Relaxed structures: BaRh2Zn

In BaRh2Zn, a fraction x of the Zn atoms was replaced by Cd. Every composition used one cell of 12 atoms with 3 of these sites, and the atoms and the lattice relaxed.

BaRh2Zn (C2/m), relaxed in r2SCAN:
{"group": "C2/m", "cell": {"a": 7.707, "b": 4.45, "c": 6.056, "beta": 115.11}, "sites": [["Ba", "2a", 0, 0, 0], ["Rh", "4i", 0.1765, 0, 0.5294], ["Zn", "2d", 0, 0.5, 0.5]]}

BaRh2Zn (started in C2/m), relaxed in PBEsol (doubtful: it relaxed to a cell whose proportions differ from the given one's by over 8%):
{"group": "R-3m", "cell": {"a": 4.423, "c": 16.225}, "sites": [["Ba", "3a", 0, 0, 0], ["Rh", "6c", 0, 0, 0.1768], ["Zn", "3b", 0, 0, 0.5]]}

BaRh2Zn (C2/m), relaxed in HSE06:
{"group": "C2/m", "cell": {"a": 7.744, "b": 4.472, "c": 6.007, "beta": 115.46}, "sites": [["Ba", "2a", 0, 0, 0], ["Rh", "4i", 0.1759, 0, 0.5278], ["Zn", "2d", 0, 0.5, 0.5]]}

BaRh2Zn (C2/m), relaxed in HISS:
{"group": "C2/m", "cell": {"a": 7.738, "b": 4.469, "c": 5.987, "beta": 115.56}, "sites": [["Ba", "2a", 0, 0, 0], ["Rh", "4i", 0.1755, 0, 0.5266], ["Zn", "2d", 0, 0.5, 0.5]]}

Ba3Rh6Zn2Cd (C2/m), relaxed in PBEsol (doubtful: it relaxed to a cell whose proportions differ from the given one's by over 8%):
{"group": "C2/m", "cell": {"a": 7.779, "b": 13.476, "c": 5.983, "beta": 115.61}, "sites": [["Ba", "2a", 0, 0, 0], ["Ba", "4g", 0, 0.3309, 0], ["Cd", "2d", 0, 0.5, 0.5], ["Rh", "4i", 0.171, 0, 0.5301], ["Rh", "8j", 0.1793, 0.3306, 0.5294], ["Zn", "4h", 0, 0.1667, 0.5]]}

Ba3Rh6Zn2Cd (C2/m), relaxed in HSE06:
{"group": "C2/m", "cell": {"a": 7.861, "b": 13.62, "c": 6.014, "beta": 115.8}, "sites": [["Ba", "2a", 0, 0, 0], ["Ba", "4g", 0, 0.331, 0], ["Cd", "2d", 0, 0.5, 0.5], ["Rh", "4i", 0.1702, 0, 0.5271], ["Rh", "8j", 0.1781, 0.3307, 0.5266], ["Zn", "4h", 0, 0.1666, 0.5]]}

Ba3Rh6Zn2Cd (C2/m), relaxed in HISS:
{"group": "C2/m", "cell": {"a": 7.854, "b": 13.609, "c": 5.996, "beta": 115.86}, "sites": [["Ba", "2a", 0, 0, 0], ["Ba", "4g", 0, 0.3309, 0], ["Cd", "2d", 0, 0.5, 0.5], ["Rh", "4i", 0.1699, 0, 0.5259], ["Rh", "8j", 0.1778, 0.3307, 0.5255], ["Zn", "4h", 0, 0.1666, 0.5]]}

Ba3Rh6ZnCd2 (C2/m), relaxed in PBEsol (doubtful: it relaxed to a cell whose proportions differ from the given one's by over 8%):
{"group": "C2/m", "cell": {"a": 7.891, "b": 13.669, "c": 5.986, "beta": 115.98}, "sites": [["Ba", "2a", 0, 0, 0], ["Ba", "4g", 0, 0.3358, 0], ["Cd", "4h", 0, 0.1667, 0.5], ["Rh", "4i", 0.1834, 0, 0.5284], ["Rh", "8j", 0.1726, 0.3369, 0.5289], ["Zn", "2d", 0, 0.5, 0.5]]}

BaRh2Cd (started in R-3m), relaxed in HSE06:
{"group": "C2/m", "cell": {"a": 8.079, "b": 4.665, "c": 6.028, "beta": 116.52}, "sites": [["Ba", "2a", 0, 0, 0], ["Cd", "2d", 0, 0.5, 0.5], ["Rh", "4i", 0.1747, 0, 0.5241]]}

BaRh2Cd (started in R-3m), relaxed in HISS:
{"group": "C2/m", "cell": {"a": 8.07, "b": 4.66, "c": 6.018, "beta": 116.6}, "sites": [["Ba", "2a", 0, 0, 0], ["Cd", "2d", 0, 0.5, 0.5], ["Rh", "4i", 0.1745, 0, 0.5234]]}
